Zr5AsPTe4 (R3m)

The starting structure is that of Zr5P2Te4 (R-3m), with half of the P replaced by As in one ordered arrangement.

Structure relaxed by PBE+D3(BJ) in the program VASP.

Computing times, on virtual CPUs of a shared server
Method | k-points | One run
PBE+D3(BJ) (VASP) | 10×10×10 | 4 min on 8 CPUs
r2SCAN+rVV10 (VASP) | 10×10×10 | 13 min on 16 CPUs
One run is the wall time to compute the 11-atom cell from scratch, at fixed geometry with those k-points, plus any analysis of its bands, orbitals and charges, which differs between methods.

The density of states is a broadened average over interpolated bands, and can be 20% or more from the value at the Fermi level itself. The formation energy's elemental references include orthorhombic P.

The crystal is trigonal, R3m (No. 160, hexagonal axes), with a = 3.794 Å, c = 60.907 Å. Its sites are P 3a (0, 0, 0.2538); As 3a (0, 0, 0.7460); Zr 3a (0, 0, 0.5649), 3a (0, 0, 0.0544), 3a (0, 0, 0.4370), 3a (0, 0, 0.9433), 3a (0, 0, 0.5008); Te 3a (0, 0, 0.8652), 3a (0, 0, 0.3568), 3a (0, 0, 0.1364), 3a (0, 0, 0.6413).

Formation energy (eV/atom): PBE+D3(BJ) gives −1.115
Volume per atom (Å³): PBE+D3(BJ) gives 23.00
Density of states within 0.4 eV of E_F (states/eV per atom): PBE+D3(BJ) gives 0.33

It has no band gap in PBE+D3(BJ), and the states at the Fermi level are mainly Zr d.